Relaxed structures: SnPb3S4

In SnPb3S4, every Sn atom was replaced by Fe, Co or Pt. Each began in the structure of SnPb3S4, and the atoms and the lattice relaxed within its symmetry.

PtPb3S4 (Cmmm), unstable to distortion according to a learned potential, relaxed in PBEsol (VASP):
{"group": "Cmmm", "cell": {"a": 8.232, "b": 12.366, "c": 3.735}, "sites": [["Pb", "2d", 0, 0, 0.5], ["Pb", "4e", 0.25, 0.25, 0], ["Pt", "2c", 0, 0.5, 0.5], ["S", "4g", 0.1794, 0.5, 0], ["S", "4j", 0, 0.225, 0.5]]}

CoPb3S4 (Cmmm), held on the lattice of SnPb3S4, spin-polarized, relaxed in PBEsol (VASP):
{"group": "Cmmm", "cell": {"a": 8.293, "b": 11.725, "c": 4.145}, "sites": [["Co", "2c", 0, 0.5, 0.5], ["Pb", "2d", 0, 0, 0.5], ["Pb", "4e", 0.25, 0.25, 0], ["S", "4g", 0.2302, 0.5, 0], ["S", "4j", 0, 0.2939, 0.5]]}
